TiV2N3 (I4/mmm)

This crystal was built from HfNb2N3 (I4/mmm; itself made from NbN by substitution) by replacing Hf by Ti, then replacing Nb by V.

Structure relaxed by PBEsol in the program VASP. Relaxed separately: the machine-learned potential PET-MAD-S 1.6.

Computing times, on virtual CPUs of a shared Intel Xeon server
Method | k-points | One run
PBEsol (VASP) | 11×11×11 | 84 s on 1 CPU
PET-MAD-S 1.6 | n/a | under 1 s on 1 CPU
One run is the wall time to compute the 6-atom cell from scratch, at fixed geometry with those k-points, plus any analysis of its bands, orbitals and charges, which differs between methods.

A machine-learned potential finds that this structure, once disturbed, distorts and gains at least 10 meV per atom. The density of states is a broadened average over interpolated bands, and can be 20% or more from the value at the Fermi level itself.

The crystal is tetragonal (I4/mmm). Its primitive cell in POSCAR format:
TiV2N3
1.0
0 -2.059 -2.059
0 -2.059 2.059
-6.1999 0 -2.059
N V Ti
3 2 1
Direct
0.6664 0.3336 0.6672
0 0 0
0.3336 0.6664 0.3328
0.8275 0.1725 0.3451
0.1725 0.8275 0.6549
0.5 0.5 0

Property | PBEsol | PET-MAD-S 1.6
Formation energy (eV/atom) | −1.450 | −1.455
Volume per atom (Å³) | 8.76 | 8.98
Bulk modulus (GPa) | 318 | n/a
Density of states at E_F (states/eV per atom) | 0.71 | n/a
Shear modulus (GPa) | 168 | n/a
Debye temperature from elasticity (K) | 847 | n/a
Highest phonon at Γ (cm⁻¹) | 632 | 582

It has no band gap in PBEsol, and the states at the Fermi level are mainly V d.

At 0 K, PBEsol finds no imaginary vibration at the zone centre, though PET-MAD-S 1.6 finds it unstable, with imaginary vibration at the zone centre (down to 80i cm⁻¹).